Relaxed structures: FeNi2

Films of FeNi2 with (110) faces were cut to different thicknesses. Each has the bulk's composition, and bare surfaces. Indices refer to the conventional cell of the ordered crystal (I4/mmm). On the cubic axes of the simpler crystal in which Fe and Ni aren't told apart, (110) is of the type {100}. The in-plane lattice was held at the bulk's, and all atoms relaxed.

The (110) surface of FeNi2 (I4/mmm), 3.5 Å film, spin-polarized, relaxed in PBEsol:
6
Lattice="3.503 0 0 -1.7515 5.2074 0 0 0 14.7485" pbc="T T F"
Fe 0 0 6.488
Ni 1.751 1.726 6.577
Ni 0 3.481 6.577
Ni 0 1.726 8.171
Ni 1.751 3.481 8.171
Fe 1.751 0 8.26

The (110) surface of FeNi2 (I4/mmm), 5.2 Å film, spin-polarized, relaxed in PBEsol:
9
Lattice="3.503 0 0 -1.7515 5.2074 0 0 0 16.497" pbc="T T F"
Fe 0 0 6.489
Ni 1.751 1.739 6.566
Ni 0 3.468 6.566
Fe 1.751 0 8.249
Ni 0 1.715 8.249
Ni 1.751 3.492 8.249
Ni 1.751 1.739 9.931
Ni 0 3.468 9.931
Fe 0 0 10.008

The (110) surface of FeNi2 (I4/mmm), 7.0 Å film, spin-polarized, relaxed in PBEsol:
12
Lattice="3.503 0 0 -1.7515 5.2074 0 0 0 18.2455" pbc="T T F"
Fe 0 0 6.489
Ni 1.751 1.744 6.572
Ni 0 3.463 6.572
Fe 1.751 0 8.242
Ni 0 1.718 8.242
Ni 1.751 3.49 8.242
Fe 0 0 10.004
Ni 1.751 1.718 10.003
Ni 0 3.49 10.003
Ni 0 1.744 11.673
Ni 1.751 3.463 11.673
Fe 1.751 0 11.757

The (110) surface of FeNi2 (I4/mmm), 8.7 Å film, spin-polarized, relaxed in PBEsol:
15
Lattice="3.503 0 0 -1.7515 5.2074 0 0 0 19.9941" pbc="T T F"
Fe 0 0 6.481
Ni 1.751 1.744 6.566
Ni 0 3.463 6.566
Fe 1.751 0 8.239
Ni 0 1.721 8.239
Ni 1.751 3.486 8.239
Fe 0 0 9.997
Ni 1.751 1.729 9.997
Ni 0 3.479 9.997
Fe 1.751 0 11.755
Ni 0 1.721 11.755
Ni 1.751 3.486 11.755
Ni 1.751 1.744 13.428
Ni 0 3.463 13.428
Fe 0 0 13.513
